Crystal record: Al6C3O2 (R-3m)

This crystal was built from Al6C3N2 (R3m) by replacing N by O.

How was it computed?
We optimised the atoms and lattice with plane-wave PBE in VASP, keeping the symmetry. For comparison we relaxed it with the machine-learned potential MACE-MPA-0.

Computing times, on virtual CPUs of a shared server
Method | k-points | One run
PBE (VASP) | 11×11×11 | 2.9 min on 2 CPUs
MACE-MPA-0 | n/a | under 1 s on 1 CPU
One run is the wall time to compute the 11-atom cell from scratch, at fixed geometry with those k-points, plus any analysis of its bands, orbitals and charges, which differs between methods.

A machine-learned potential finds that this structure, once disturbed, distorts and gains at least 114 meV per atom. The density of states is a broadened average over interpolated bands, and can be 20% or more from the value at the Fermi level itself. The formation energy's elemental references include diamond-cubic C.

What does the calculation predict?
Property | Method and value
Formation energy (eV/atom) | PBE gives −0.685, MACE-MPA-0 gives −0.760
Volume per atom (Å³) | PBE gives 11.77, MACE-MPA-0 gives 12.11
Bulk modulus (GPa) | MACE-MPA-0 gives 161
Density of states within 0.4 eV of E_F (states/eV per atom) | PBE gives 0.22

It has no band gap in PBE, and the states at the Fermi level are mainly Al p, O p and Al s.

What is known of its stability?
At 0 K, MACE-MPA-0 finds it unstable, with imaginary vibration in a supercell of 44 atoms (down to 301i cm⁻¹).

Where are the atoms?
The crystal is trigonal (R-3m). Its primitive cell in POSCAR format:
Al6C3O2
1.0
1.6574 2.8708 0
1.6574 -2.8708 0
0 1.9138 -13.6025
C O Al
3 2 6
Direct
0.1356 0.8644 0.5933
0.0003 0.9997 0.999
0.8651 0.1349 0.4048
0.74 0.26 0.78
0.2606 0.7394 0.2181
0.0881 0.9119 0.7356
0.6918 0.3082 0.9246
0.1894 0.8106 0.4317
0.9125 0.0875 0.2624
0.8112 0.1888 0.5663
0.3088 0.6912 0.0735